Relaxed structures: GeSe2

In GeSe2, one Ge atom in 16 was replaced by Mn or Cd. All runs used one cell of 48 atoms, in which the atoms and the lattice relaxed.

GeSe2 (I-42d), relaxed in r2SCAN+SOC:
{"group": "I-42d", "cell": {"a": 5.957, "c": 9.54}, "sites": [["Ge", "4a", 0, 0, 0], ["Se", "8d", 0.2366, 0.25, 0.125]]}

Mn substituting for Ge in GeSe2 (I-42d), 1 in 16, spin-polarized, relaxed in r2SCAN:
{"group": "I-4", "cell": {"a": 11.884, "c": 19.027}, "sites": [["Ge", "2c", 0, 0.5, 0.25], ["Ge", "4e", 0, 0, 0.2514], ["Ge", "8g", 0.0005, 0.7495, 0.3756], ["Ge", "8g", 0.0028, 0.2487, 0.873], ["Ge", "8g", 0.2471, 0.7504, 0.9992], ["Mn", "2d", 0, 0.5, 0.75], ["Se", "8g", 0.1185, 0.3745, 0.3124], ["Se", "8g", 0.1188, 0.8759, 0.8117], ["Se", "8g", 0.1195, 0.876, 0.3143], ["Se", "8g", 0.1197, 0.3684, 0.8062], ["Se", "8g", 0.1232, 0.6319, 0.9353], ["Se", "8g", 0.1237, 0.1287, 0.9385], ["Se", "8g", 0.1259, 0.6306, 0.4378], ["Se", "8g", 0.1261, 0.133, 0.4383]]}

Mn substituting for Ge in GeSe2 (I-42d), 1 in 16, spin-polarized, relaxed in PBEsol:
{"group": "I-4", "cell": {"a": 11.508, "c": 19.193}, "sites": [["Ge", "2c", 0, 0.5, 0.25], ["Ge", "4e", 0, 0, 0.2507], ["Ge", "8g", 0.0005, 0.7504, 0.3753], ["Ge", "8g", 0.0022, 0.2503, 0.8727], ["Ge", "8g", 0.2473, 0.7503, 0.9994], ["Mn", "2d", 0, 0.5, 0.75], ["Se", "8g", 0.1222, 0.8777, 0.0616], ["Se", "8g", 0.1232, 0.1276, 0.6862], ["Se", "8g", 0.1234, 0.376, 0.5645], ["Se", "8g", 0.1237, 0.3745, 0.0624], ["Se", "8g", 0.1246, 0.3719, 0.8045], ["Se", "8g", 0.1246, 0.8725, 0.5625], ["Se", "8g", 0.1248, 0.1268, 0.1882], ["Se", "8g", 0.126, 0.6261, 0.1878]]}

Cd substituting for Ge in GeSe2 (I-42d), 1 in 16, relaxed in r2SCAN:
{"group": "I-4", "cell": {"a": 11.757, "c": 19.385}, "sites": [["Cd", "2d", 0, 0.5, 0.75], ["Ge", "2c", 0, 0.5, 0.25], ["Ge", "4e", 0, 0, 0.2502], ["Ge", "8g", 0.0004, 0.7503, 0.3753], ["Ge", "8g", 0.0087, 0.2467, 0.8746], ["Ge", "8g", 0.2446, 0.7503, 0.9971], ["Se", "8g", 0.118, 0.8755, 0.8134], ["Se", "8g", 0.1202, 0.3728, 0.3113], ["Se", "8g", 0.1207, 0.8779, 0.3149], ["Se", "8g", 0.1209, 0.6306, 0.9337], ["Se", "8g", 0.1229, 0.8769, 0.0567], ["Se", "8g", 0.1252, 0.6297, 0.4373], ["Se", "8g", 0.1279, 0.1326, 0.439], ["Se", "8g", 0.1359, 0.3578, 0.8137]]}

Cd substituting for Ge in GeSe2 (I-42d), 1 in 16, relaxed in PBEsol:
{"group": "I-4", "cell": {"a": 11.304, "c": 19.677}, "sites": [["Cd", "2d", 0, 0.5, 0.75], ["Ge", "2c", 0, 0.5, 0.25], ["Ge", "4e", 0, 0, 0.2492], ["Ge", "8g", 0, 0.7521, 0.3747], ["Ge", "8g", 0.0095, 0.2479, 0.8747], ["Ge", "8g", 0.2456, 0.7501, 0.9967], ["Se", "8g", 0.1153, 0.8771, 0.0565], ["Se", "8g", 0.1203, 0.1303, 0.6854], ["Se", "8g", 0.1211, 0.3782, 0.5665], ["Se", "8g", 0.1213, 0.3762, 0.0635], ["Se", "8g", 0.122, 0.8718, 0.5607], ["Se", "8g", 0.1251, 0.1267, 0.1858], ["Se", "8g", 0.1292, 0.3701, 0.3098], ["Se", "8g", 0.1421, 0.6454, 0.6871]]}

Cd substituting for Ge in GeSe2 (I-42d), 1 in 16, relaxed in r2SCAN+SOC:
{"group": "I-4", "cell": {"a": 11.765, "c": 19.389}, "sites": [["Cd", "2d", 0, 0.5, 0.75], ["Ge", "2c", 0, 0.5, 0.25], ["Ge", "4e", 0, 0, 0.2505], ["Ge", "8g", 0.0008, 0.7499, 0.3755], ["Ge", "8g", 0.0093, 0.2466, 0.8746], ["Ge", "8g", 0.2441, 0.7498, 0.9971], ["Se", "8g", 0.1175, 0.8751, 0.8131], ["Se", "8g", 0.1199, 0.373, 0.3115], ["Se", "8g", 0.1202, 0.6306, 0.9335], ["Se", "8g", 0.1208, 0.8775, 0.3148], ["Se", "8g", 0.1226, 0.8765, 0.0568], ["Se", "8g", 0.1262, 0.6297, 0.4373], ["Se", "8g", 0.1266, 0.1332, 0.4396], ["Se", "8g", 0.1361, 0.3586, 0.8139]]}
